Relaxed structures: Cd4HgTe5

In Cd4HgTe5, a fraction x of the Te atoms was replaced by Se. Every composition used one cell of 10 atoms with 5 of these sites, and the atoms and the lattice relaxed.

Cd4HgTe3Se2 (Imm2), relaxed in r2SCAN (VASP):
{"group": "Imm2", "cell": {"a": 4.534, "b": 22.625, "c": 6.376}, "sites": [["Cd", "4d", 0, 0.1012, 0.9809], ["Cd", "4d", 0, 0.3067, 0.0137], ["Hg", "2b", 0, 0.5, 0.0057], ["Se", "4d", 0, 0.4025, 0.2544], ["Te", "2a", 0, 0, 0.2444], ["Te", "4d", 0, 0.2001, 0.2509]]}

Cd4HgTe3Se2 (Imm2), relaxed in PBEsol (VASP):
{"group": "Imm2", "cell": {"a": 4.493, "b": 22.417, "c": 6.32}, "sites": [["Cd", "4d", 0, 0.1012, 0.9814], ["Cd", "4d", 0, 0.3066, 0.0134], ["Hg", "2b", 0, 0.5, 0.0063], ["Se", "4d", 0, 0.4026, 0.2542], ["Te", "2a", 0, 0, 0.2442], ["Te", "4d", 0, 0.2002, 0.2508]]}

Cd4HgTe2Se3 (Cm), relaxed in PBEsol (VASP):
{"group": "Cm", "cell": {"a": 23.0, "b": 4.435, "c": 6.243, "beta": 105.72}, "sites": [["Cd", "2a", 0.1005, 0, 0.0807], ["Cd", "2a", 0.2003, 0.5, 0.7113], ["Cd", "2a", 0.2993, 0, 0.2807], ["Cd", "2a", 0.4059, 0.5, 0.9208], ["Hg", "2a", 0.4943, 0, 0.5065], ["Se", "2a", 0.2, 0, 0.9462], ["Se", "2a", 0.3997, 0, 0.1486], ["Se", "2a", 0.4995, 0.5, 0.7525], ["Te", "2a", 0.0977, 0.5, 0.3484], ["Te", "2a", 0.3029, 0.5, 0.5543]]}

Cd4HgTeSe4 (Cm), relaxed in PBEsol (VASP):
{"group": "Cm", "cell": {"a": 22.711, "b": 4.378, "c": 6.166, "beta": 105.75}, "sites": [["Cd", "2a", 0.0942, 0, 0.0995], ["Cd", "2a", 0.2003, 0.5, 0.6725], ["Cd", "2a", 0.3059, 0, 0.3111], ["Cd", "2a", 0.3987, 0.5, 0.9078], ["Hg", "2a", 0.0011, 0.5, 0.5103], ["Se", "2a", 0.0976, 0.5, 0.3442], ["Se", "2a", 0.3031, 0.5, 0.5503], ["Se", "2a", 0.4024, 0, 0.1524], ["Se", "2a", 0.4968, 0.5, 0.7516], ["Te", "2a", 0.2, 0, 0.9503]]}

Cd4HgSe5 (Imm2), relaxed in r2SCAN (VASP):
{"group": "Imm2", "cell": {"a": 4.352, "b": 21.738, "c": 6.144}, "sites": [["Cd", "4d", 0, 0.1004, 0.9999], ["Cd", "4d", 0, 0.2998, 0.9992], ["Hg", "2b", 0, 0.5, 0.0009], ["Se", "2a", 0, 0, 0.2464], ["Se", "4d", 0, 0.2001, 0.2506], ["Se", "4d", 0, 0.3991, 0.2516]]}
